Relaxed structures: AgGaTe2

In AgGaTe2, one Ag atom in 8 was replaced by Zr or Ta. All runs used one cell of 32 atoms, in which the atoms and the lattice relaxed.

AgGaTe2 (I-42d), relaxed in SG4 (VASP):
{"group": "I-42d", "cell": {"a": 6.277, "c": 12.068}, "sites": [["Ag", "4a", 0, 0, 0], ["Ga", "4b", 0, 0, 0.5], ["Te", "8d", 0.2359, 0.25, 0.625]]}

Zr substituting for Ag in AgGaTe2 (I-42d), 1 in 8, spin-polarized, relaxed in r2SCAN (our DFT code):
{"group": "I-4", "cell": {"a": 9.026, "c": 24.625}, "sites": [["Ag", "2a", 0, 0, 0], ["Ag", "2b", 0, 0, 0.5], ["Ag", "2c", 0, 0.5, 0.25], ["Ag", "8g", 0.2429, 0.7532, 0.3751], ["Ga", "4e", 0, 0, 0.2514], ["Ga", "4f", 0, 0.5, 0.0002], ["Ga", "8g", 0.2468, 0.2502, 0.3781], ["Te", "8g", 0.0051, 0.7409, 0.062], ["Te", "8g", 0.008, 0.7412, 0.5613], ["Te", "8g", 0.009, 0.2417, 0.8149], ["Te", "8g", 0.0137, 0.243, 0.3129], ["Zr", "2d", 0, 0.5, 0.75]]}

Zr substituting for Ag in AgGaTe2 (I-42d), 1 in 8, spin-polarized, relaxed in PBEsol (our DFT code):
{"group": "I-4", "cell": {"a": 8.903, "c": 24.59}, "sites": [["Ag", "2a", 0, 0, 0], ["Ag", "2b", 0, 0, 0.5], ["Ag", "2c", 0, 0.5, 0.25], ["Ag", "8g", 0.2411, 0.7539, 0.3749], ["Ga", "4e", 0, 0, 0.2504], ["Ga", "4f", 0, 0.5, 0.0004], ["Ga", "8g", 0.2467, 0.2502, 0.3782], ["Te", "8g", 0.0014, 0.7439, 0.0622], ["Te", "8g", 0.0051, 0.7438, 0.5612], ["Te", "8g", 0.0055, 0.2464, 0.8153], ["Te", "8g", 0.0123, 0.2449, 0.3125], ["Zr", "2d", 0, 0.5, 0.75]]}

Zr substituting for Ag in AgGaTe2 (I-42d), 1 in 8, spin-polarized, relaxed in r2SCAN+rVV10 (our DFT code):
{"group": "I-4", "cell": {"a": 8.973, "c": 24.444}, "sites": [["Ag", "2a", 0, 0, 0], ["Ag", "2b", 0, 0, 0.5], ["Ag", "2c", 0, 0.5, 0.25], ["Ag", "8g", 0.2422, 0.7533, 0.3748], ["Ga", "4e", 0, 0, 0.2509], ["Ga", "4f", 0, 0.5, 0.0001], ["Ga", "8g", 0.2467, 0.2504, 0.3781], ["Te", "8g", 0.0044, 0.7412, 0.0621], ["Te", "8g", 0.0075, 0.7417, 0.5614], ["Te", "8g", 0.0084, 0.2418, 0.8153], ["Te", "8g", 0.0138, 0.2428, 0.3125], ["Zr", "2d", 0, 0.5, 0.75]]}

Ta substituting for Ag in AgGaTe2 (I-42d), 1 in 8, relaxed in r2SCAN (our DFT code):
{"group": "I-4", "cell": {"a": 8.975, "c": 24.666}, "sites": [["Ag", "2a", 0, 0, 0], ["Ag", "2b", 0, 0, 0.5], ["Ag", "2c", 0, 0.5, 0.25], ["Ag", "8g", 0.2422, 0.7544, 0.3743], ["Ga", "4e", 0, 0, 0.2505], ["Ga", "4f", 0, 0.5, 0.0016], ["Ga", "8g", 0.248, 0.7489, 0.6227], ["Ta", "2d", 0, 0.5, 0.75], ["Te", "8g", 0.0051, 0.7429, 0.0633], ["Te", "8g", 0.0063, 0.2563, 0.8115], ["Te", "8g", 0.0072, 0.7401, 0.5607], ["Te", "8g", 0.016, 0.2416, 0.3127]]}

Ta substituting for Ag in AgGaTe2 (I-42d), 1 in 8, relaxed in PBEsol (our DFT code):
{"group": "I-4", "cell": {"a": 8.87, "c": 24.575}, "sites": [["Ag", "2a", 0, 0, 0], ["Ag", "2b", 0, 0, 0.5], ["Ag", "2c", 0, 0.5, 0.25], ["Ag", "8g", 0.2408, 0.7552, 0.3738], ["Ga", "4e", 0, 0, 0.25], ["Ga", "4f", 0, 0.5, 0.0016], ["Ga", "8g", 0.2486, 0.749, 0.6222], ["Ta", "2d", 0, 0.5, 0.75], ["Te", "8g", 0.0006, 0.7455, 0.0633], ["Te", "8g", 0.0037, 0.2578, 0.8122], ["Te", "8g", 0.004, 0.7428, 0.5608], ["Te", "8g", 0.0152, 0.2441, 0.3124]]}

Ta substituting for Ag in AgGaTe2 (I-42d), 1 in 8, relaxed in SG4 (VASP):
{"group": "I-4", "cell": {"a": 8.863, "c": 24.493}, "sites": [["Ag", "2a", 0, 0, 0], ["Ag", "2b", 0, 0, 0.5], ["Ag", "2c", 0, 0.5, 0.25], ["Ag", "8g", 0.2402, 0.7559, 0.3731], ["Ga", "4e", 0, 0, 0.2498], ["Ga", "4f", 0, 0.5, 0.0018], ["Ga", "8g", 0.2485, 0.7486, 0.6218], ["Ta", "2d", 0, 0.5, 0.75], ["Te", "8g", 0.0001, 0.2546, 0.0634], ["Te", "8g", 0.0037, 0.7425, 0.5607], ["Te", "8g", 0.0043, 0.2574, 0.8123], ["Te", "8g", 0.0167, 0.2437, 0.3121]]}

Ta substituting for Ag in AgGaTe2 (I-42d), 1 in 8, relaxed in r2SCAN+rVV10 (our DFT code):
{"group": "I-4", "cell": {"a": 8.917, "c": 24.472}, "sites": [["Ag", "2a", 0, 0, 0], ["Ag", "2b", 0, 0, 0.5], ["Ag", "2c", 0, 0.5, 0.25], ["Ag", "8g", 0.2422, 0.7549, 0.3738], ["Ga", "4e", 0, 0, 0.2501], ["Ga", "4f", 0, 0.5, 0.0015], ["Ga", "8g", 0.2484, 0.2511, 0.8775], ["Ta", "2d", 0, 0.5, 0.75], ["Te", "8g", 0.0037, 0.743, 0.0632], ["Te", "8g", 0.006, 0.2555, 0.8118], ["Te", "8g", 0.0069, 0.7406, 0.5608], ["Te", "8g", 0.0166, 0.2419, 0.3126]]}
